Trigonal GeSn2SSe2 from first principles

This crystal was built from PbSn2SSe2 (P3m1; itself made from PbSn2Se3 by substitution) by replacing Pb by Ge.

Method
Our DFT code relaxed the cell in PBEsol, with our DFT code's soft PAW datasets, plane waves to 420 eV, Gaussian smearing of 0.02 eV. A copy was also relaxed with the machine-learned potential PET-OMAD-S, r2SCAN+rVV10 (our DFT code) and LDA (GPAW).

Computing times, on virtual CPUs of a shared Intel Xeon (Granite Rapids) server
Method | k-points | One run
PBEsol (our DFT code) | 7×7×3 | 35 s on 1 CPU
LDA (GPAW) | 7×7×3 | not given
r2SCAN+rVV10 (our DFT code) | 7×7×3 | 38 s on 1 CPU
PET-OMAD-S | n/a | under 1 s on 1 CPU
One run is the wall time to compute the 6-atom cell from scratch, at fixed geometry with those k-points, plus any analysis of its bands, orbitals and charges, which differs between methods.

The formation energy's elemental references include the S8 molecule.

Structure
The crystal is trigonal (P3m1). Its primitive cell in POSCAR format:
GeSn2SSe2
1.0
2.0269 -3.5107 0
-4.0538 0 0
0 0 -10.0892
S Se Sn Ge
1 2 2 1
Direct
0.3333 0.6667 0.8397
0.6667 0.3333 0.1383
0 0 0.498
0.3333 0.6667 0.3333
0.6667 0.3333 0.6921
0 0 0.9987

Ge has 3 S at 2.84 and 3 Se at 2.73 Å.

Properties
Property | Method and value
Band gap (eV) | r2SCAN+rVV10 gives 0.29
Formation energy (eV/atom) | PBEsol gives −0.377, PET-OMAD-S gives −0.374, r2SCAN+rVV10 gives −0.361, LDA gives −0.392
Volume per atom (Å³) | PBEsol gives 23.93, PET-OMAD-S gives 23.91, r2SCAN+rVV10 gives 24.92, LDA gives 23.22
Bulk modulus (GPa) | PBEsol gives 49, PET-OMAD-S gives 43, r2SCAN+rVV10 gives 38
Shear modulus (GPa) | PBEsol gives 27, PET-OMAD-S gives 20, r2SCAN+rVV10 gives 23
Debye temperature from elasticity (K) | PBEsol gives 250, PET-OMAD-S gives 214, r2SCAN+rVV10 gives 228

Stability
The polar vibrations of monochalcogenides of Ge, Sn or Pb are sensitive to the pseudopotential, the basis and, with a narrow gap or none, the k-mesh. Under one functional, two programs can differ on them by tens of cm⁻¹, and even on whether the cell is stable, so a difference between methods needn't come from the functional. At 0 K, PBEsol finds no imaginary vibration at the zone centre.